Relaxed structures from a DFT study of V on Ge's site in GeSi (F-43m); ordered model

They can include metastable forms, forms that only their symmetry keeps from distorting, and reference structures, such as a clean host or a free molecule. Many lattices were held, and may come from another functional.

A supercell with the defect (31 Ge, 32 Si and 1 V atoms, charge -1, net moment 2 μB), relaxed in r2SCAN:
64
Lattice="0 11.1066 0 -11.1066 0 0 0 0 11.1066" pbc="T T T"
Ge -8.323 2.782 0.012
Ge -5.553 5.552 0
Ge 0 5.552 0
Ge -2.783 8.322 0.012
Ge -5.553 11.105 0
V 0 11.105 0
Si -9.704 1.4 1.403
Si -4.159 1.386 1.388
Si -6.934 4.17 1.385
Si -1.387 4.158 1.388
Si -9.719 6.946 1.388
Si -4.171 6.933 1.384
Si -6.947 9.717 1.388
Si -1.402 9.703 1.403
Ge -8.322 0.01 2.784
Ge -11.094 2.782 2.784
Ge -5.553 2.773 2.774
Ge -8.332 5.552 2.775
Ge -2.774 5.552 2.774
Ge -5.553 8.331 2.774
Ge -0.011 8.322 2.784
Ge -2.783 11.093 2.784
Si -6.934 1.383 4.172
Si -1.387 1.386 4.16
Si -9.722 4.17 4.172
Si -4.163 4.162 4.164
Si -6.943 6.942 4.164
Si -1.383 6.933 4.172
Si -9.718 9.717 4.16
Si -4.171 9.721 4.172
Ge -8.332 2.773 5.554
Ge -2.774 2.773 5.554
Ge -5.553 5.552 5.554
Ge 0 5.552 5.554
Ge -8.332 8.331 5.554
Ge -2.774 8.331 5.553
Ge -5.553 11.105 5.554
Ge 0 11.105 5.554
Si -9.719 1.386 6.948
Si -4.172 1.383 6.935
Si -6.943 4.162 6.944
Si -1.384 4.17 6.935
Si -9.722 6.933 6.935
Si -4.163 6.942 6.944
Si -6.934 9.721 6.935
Si -1.387 9.717 6.947
Ge -2.783 0.01 8.323
Ge -5.553 2.773 8.333
Ge -0.012 2.782 8.324
Ge -8.332 5.552 8.333
Ge -2.774 5.552 8.333
Ge -11.095 8.322 8.323
Ge -5.553 8.331 8.333
Ge -8.323 11.093 8.324
Si -6.947 1.386 9.719
Si -1.402 1.4 9.705
Si -9.719 4.158 9.719
Si -4.171 4.17 9.723
Si -6.934 6.933 9.723
Si -1.387 6.946 9.719
Si -9.704 9.703 9.705
Si -4.159 9.718 9.719
Ge -2.783 2.782 11.095
Ge -8.323 8.322 11.095

A supercell with the defect (107 Ge, 108 Si and 1 V atoms, charge -1, net moment 2 μB), relaxed in r2SCAN:
216
Lattice="0 16.6599 0 -16.6599 0 0 0 0 16.6599" pbc="T T T"
Ge -11.112 0 0
Ge -5.547 0 0
V 0 0 0
Ge -13.874 2.786 0.012
Ge -8.33 2.776 0
Ge 0 5.548 0
Ge -11.098 5.562 0
Ge -5.562 5.562 -0.001
Ge -13.884 8.33 0
Ge -8.33 8.33 0
Ge -2.776 8.33 0
Ge -11.098 11.098 -0.001
Ge -5.562 11.098 0
Ge 0 11.113 0
Ge -8.33 13.884 0
Ge -2.785 13.875 0.012
Si -15.256 1.404 1.405
Si -9.721 1.387 1.388
Si -4.157 1.388 1.388
Si -12.484 4.176 1.383
Si -6.942 4.165 1.389
Si -1.388 4.157 1.388
Si -15.273 6.939 1.388
Si -9.714 6.945 1.389
Si -4.165 6.941 1.389
Si -12.495 9.718 1.389
Si -6.946 9.714 1.389
Si -1.388 9.72 1.388
Si -15.272 12.503 1.388
Si -9.719 12.495 1.389
Si -4.176 12.484 1.383
Si -12.503 15.271 1.388
Si -6.94 15.272 1.388
Si -1.405 15.255 1.405
Ge -13.874 0.013 2.785
Ge -8.33 0 2.776
Ge -16.647 2.786 2.785
Ge -11.108 2.777 2.776
Ge -5.55 2.774 2.773
Ge -13.883 5.551 2.776
Ge -8.33 5.553 2.777
Ge -2.773 5.551 2.773
Ge -11.107 8.33 2.777
Ge -5.553 8.33 2.777
Ge 0 8.33 2.776
Ge -13.886 11.11 2.773
Ge -8.33 11.107 2.777
Ge -2.776 11.109 2.776
Ge -11.109 13.887 2.773
Ge -5.551 13.883 2.776
Ge -0.012 13.875 2.785
Ge -2.785 16.647 2.785
Si -12.484 1.382 4.176
Si -6.942 1.388 4.165
Si -1.388 1.388 4.157
Si -15.277 4.176 4.176
Si -9.719 4.164 4.164
Si -4.163 4.163 4.163
Si -12.496 6.94 4.164
Si -6.941 6.941 4.165
Si -1.389 6.941 4.165
Si -15.271 9.718 4.165
Si -9.719 9.719 4.165
Si -4.164 9.719 4.164
Si -12.497 12.497 4.163
Si -6.941 12.495 4.164
Si -1.383 12.484 4.176
Si -15.272 15.271 4.157
Si -9.719 15.271 4.165
Si -4.176 15.277 4.176
Ge 0 0 5.547
Ge -2.773 2.774 5.55
Ge -13.886 13.887 5.55
Ge -11.098 0.001 5.562
Ge -5.562 0 5.562
Ge -13.883 2.777 5.551
Ge -8.33 2.777 5.553
Ge -11.107 5.553 5.552
Ge -5.551 5.552 5.551
Ge 0.001 5.562 5.562
Ge -13.883 8.33 5.553
Ge -8.33 8.33 5.552
Ge -2.777 8.33 5.553
Ge -11.108 11.109 5.551
Ge -5.552 11.108 5.552
Ge 0 11.098 5.562
Ge -8.33 13.883 5.553
Ge -2.776 13.883 5.551
Si -15.273 1.387 6.94
Si -9.714 1.388 6.946
Si -4.165 1.388 6.942
Si -12.496 4.164 6.941
Si -6.941 4.165 6.941
Si -1.389 4.165 6.942
Si -15.271 6.945 6.946
Si -9.719 6.941 6.942
Si -4.165 6.941 6.941
Si -12.495 9.719 6.941
Si -6.942 9.718 6.942
Si -1.389 9.714 6.946
Si -15.271 12.495 6.942
Si -9.719 12.495 6.941
Si -4.164 12.495 6.941
Si -12.495 15.271 6.942
Si -6.946 15.271 6.946
Si -1.388 15.272 6.94
Ge -13.884 0 8.33
Ge -8.33 0 8.33
Ge -2.776 0 8.33
Ge -11.107 2.777 8.33
Ge -5.553 2.777 8.33
Ge 0 2.776 8.33
Ge -13.883 5.553 8.33
Ge -8.33 5.553 8.33
Ge -2.777 5.553 8.33
Ge -11.107 8.33 8.33
Ge -5.552 8.33 8.33
Ge 0 8.33 8.33
Ge -13.883 11.107 8.33
Ge -8.33 11.107 8.33
Ge -2.777 11.107 8.33
Ge -11.107 13.883 8.33
Ge -5.553 13.883 8.33
Ge 0 13.884 8.33
Si -12.495 1.388 9.719
Si -6.946 1.388 9.714
Si -1.388 1.387 9.721
Si -15.271 4.165 9.719
Si -9.719 4.165 9.719
Si -4.164 4.164 9.719
Si -12.495 6.941 9.719
Si -6.942 6.941 9.719
Si -1.389 6.945 9.714
Si -15.271 9.714 9.714
Si -9.719 9.718 9.719
Si -4.165 9.719 9.719
Si -12.496 12.495 9.719
Si -6.941 12.495 9.719
Si -1.389 12.495 9.719
Si -15.273 15.272 9.721
Si -9.714 15.271 9.714
Si -4.165 15.271 9.719
Ge -11.098 0 11.098
Ge -5.562 0.001 11.098
Ge 0 0 11.112
Ge -13.886 2.774 11.109
Ge -8.33 2.777 11.107
Ge -2.776 2.777 11.108
Ge -11.108 5.552 11.108
Ge -5.552 5.553 11.107
Ge 0 5.562 11.098
Ge -13.883 8.33 11.107
Ge -8.33 8.33 11.107
Ge -2.777 8.33 11.107
Ge -11.107 11.108 11.107
Ge -5.551 11.109 11.108
Ge 0.001 11.098 11.098
Ge -13.883 13.883 11.108
Ge -8.33 13.883 11.107
Ge -2.773 13.887 11.109
Si -15.272 1.388 12.503
Si -9.719 1.388 12.495
Si -4.176 1.382 12.484
Si -12.497 4.163 12.497
Si -6.941 4.164 12.496
Si -1.383 4.176 12.484
Si -15.271 6.941 12.495
Si -9.719 6.941 12.495
Si -4.164 6.94 12.496
Si -12.496 9.719 12.496
Si -6.941 9.719 12.495
Si -1.389 9.718 12.495
Si -15.277 12.484 12.484
Si -9.719 12.495 12.496
Si -4.163 12.497 12.497
Si -12.484 15.277 12.484
Si -6.942 15.271 12.495
Si -1.388 15.271 12.503
Ge -8.33 0 13.884
Ge -2.785 0.013 13.874
Ge -11.109 2.774 13.886
Ge -5.551 2.777 13.883
Ge -0.012 2.786 13.874
Ge -13.886 5.551 13.886
Ge -8.33 5.553 13.883
Ge -2.776 5.551 13.883
Ge -11.107 8.33 13.883
Ge -5.553 8.33 13.883
Ge 0 8.33 13.884
Ge -13.883 11.109 13.883
Ge -8.33 11.107 13.883
Ge -2.773 11.11 13.886
Ge -16.647 13.875 13.874
Ge -11.108 13.883 13.883
Ge -5.55 13.887 13.886
Ge -13.874 16.647 13.874
Si -12.503 1.388 15.272
Si -6.94 1.387 15.273
Si -1.405 1.404 15.256
Si -15.272 4.157 15.272
Si -9.719 4.165 15.271
Si -4.176 4.176 15.277
Si -12.495 6.941 15.271
Si -6.946 6.945 15.271
Si -1.388 6.939 15.273
Si -15.273 9.72 15.273
Si -9.714 9.714 15.271
Si -4.165 9.718 15.271
Si -12.484 12.484 15.277
Si -6.942 12.495 15.271
Si -1.388 12.503 15.272
Si -15.256 15.255 15.256
Si -9.721 15.272 15.273
Si -4.157 15.271 15.272
Ge -2.785 2.786 16.647
Ge -13.874 13.875 16.647

A supercell with the defect (31 Ge, 32 Si and 1 V atoms, charge -1, net moment 2 μB), relaxed in HSE06 with r2SCAN's correction to the forces for the k-mesh:
64
Lattice="0 11.0927 0 -11.0927 0 0 0 0 11.0927" pbc="T T T"
Ge -5.546 0.001 0
Ge -8.309 2.783 0.012
Ge -5.546 5.547 -0.001
Ge 0 5.547 0
Ge -2.782 8.311 0.014
Si -9.684 1.408 1.409
Si -4.155 1.384 1.387
Si -6.925 4.168 1.383
Si -1.387 4.152 1.387
Si -9.708 6.938 1.387
Si -4.169 6.924 1.383
Si -6.94 9.706 1.387
Si -1.409 9.684 1.409
Ge -8.31 0.013 2.782
Ge -11.079 2.782 2.782
Ge -5.546 2.772 2.769
Ge -8.321 5.547 2.769
Ge -2.77 5.547 2.77
Ge -5.546 8.323 2.77
Ge -0.013 8.311 2.782
Ge -2.782 11.079 2.782
Si -6.926 1.382 4.168
Si -1.387 1.384 4.155
Si -9.711 4.167 4.168
Si -4.159 4.157 4.159
Si -6.936 6.934 4.159
Si -1.383 6.924 4.169
Si -9.708 9.706 4.155
Si -4.169 9.709 4.169
Ge -5.546 0.001 5.546
Ge 0 0.001 5.546
Ge -8.321 2.771 5.545
Ge -2.769 2.772 5.545
Ge -5.546 5.547 5.546
Ge 0.001 5.547 5.546
Ge -8.321 8.324 5.546
Ge -2.77 8.323 5.545
Si -9.708 1.385 6.939
Si -4.168 1.382 6.926
Si -6.936 4.157 6.936
Si -1.383 4.168 6.925
Si -9.711 6.925 6.926
Si -4.159 6.934 6.936
Si -6.925 9.71 6.925
Si -1.387 9.706 6.94
Ge -2.782 0.013 8.31
Ge -5.545 2.771 8.321
Ge -0.012 2.783 8.309
Ge -8.321 5.547 8.321
Ge -2.769 5.547 8.321
Ge -11.08 8.311 8.31
Ge -5.546 8.324 8.321
Ge -8.309 11.081 8.309
Si -6.939 1.385 9.708
Si -1.409 1.408 9.684
Si -9.708 4.153 9.708
Si -4.168 4.167 9.711
Si -6.926 6.925 9.711
Si -1.387 6.938 9.708
Si -9.684 9.684 9.684
Si -4.155 9.706 9.708
V -11.092 0.001 11.091
Ge -2.782 2.782 11.079
Ge -8.31 8.311 11.08

A supercell with the defect (31 Ge, 32 Si and 1 V atoms, charge -1, net moment 2 μB), relaxed in PBEsol with r2SCAN's correction to the forces for the k-mesh:
64
Lattice="0 11.1205 0 -11.1205 0 0 0 0 11.1205" pbc="T T T"
Ge -8.337 2.784 0.011
Ge -5.56 5.56 0.001
Ge -2.783 8.338 0.008
V -0.002 11.118 0.002
Si -9.734 1.386 1.388
Si -4.165 1.39 1.389
Si -6.946 4.174 1.388
Si -1.389 4.165 1.389
Si -4.176 6.945 1.387
Si -9.731 6.956 1.389
Si -6.955 9.731 1.389
Si -1.391 9.73 1.391
Ge -8.336 0.011 2.781
Ge -11.109 2.784 2.781
Ge -5.56 2.777 2.777
Ge -8.344 5.561 2.777
Ge -2.776 5.561 2.776
Ge -5.56 8.344 2.776
Ge -0.008 8.338 2.783
Ge -2.783 11.113 2.783
Si -6.946 1.385 4.177
Si -1.389 1.39 4.165
Si -9.736 4.174 4.177
Si -4.169 4.168 4.169
Si -1.386 6.945 4.176
Si -6.952 6.952 4.169
Si -9.731 9.731 4.165
Si -4.176 9.734 4.176
Ge -11.119 0.002 5.559
Ge -5.56 -0.001 5.56
Ge -8.342 2.778 5.56
Ge -2.777 2.777 5.56
Ge -5.56 5.561 5.56
Ge -0.001 5.56 5.56
Ge -8.344 8.343 5.56
Ge -2.776 8.344 5.559
Si -4.177 1.385 6.946
Si -1.388 4.174 6.946
Si -9.736 6.943 6.946
Si -6.946 9.732 6.946
Si -9.732 1.389 6.957
Si -6.952 4.168 6.952
Si -4.169 6.952 6.952
Si -1.389 9.731 6.955
Ge -2.781 0.011 8.335
Ge -5.56 2.778 8.342
Ge -0.011 2.784 8.337
Ge -8.342 5.56 8.343
Ge -2.778 5.561 8.344
Ge -11.11 8.34 8.336
Ge -5.56 8.343 8.344
Ge -8.336 11.109 8.336
Si -6.957 1.389 9.732
Si -1.388 1.386 9.734
Si -9.732 4.163 9.732
Si -4.177 4.174 9.735
Si -6.946 6.943 9.736
Si -1.389 6.956 9.731
Si -9.734 9.732 9.734
Si -4.165 9.731 9.731
Ge -5.559 0.002 11.119
Ge -2.781 2.784 11.109
Ge -11.119 5.562 11.119
Ge -8.336 8.34 11.109
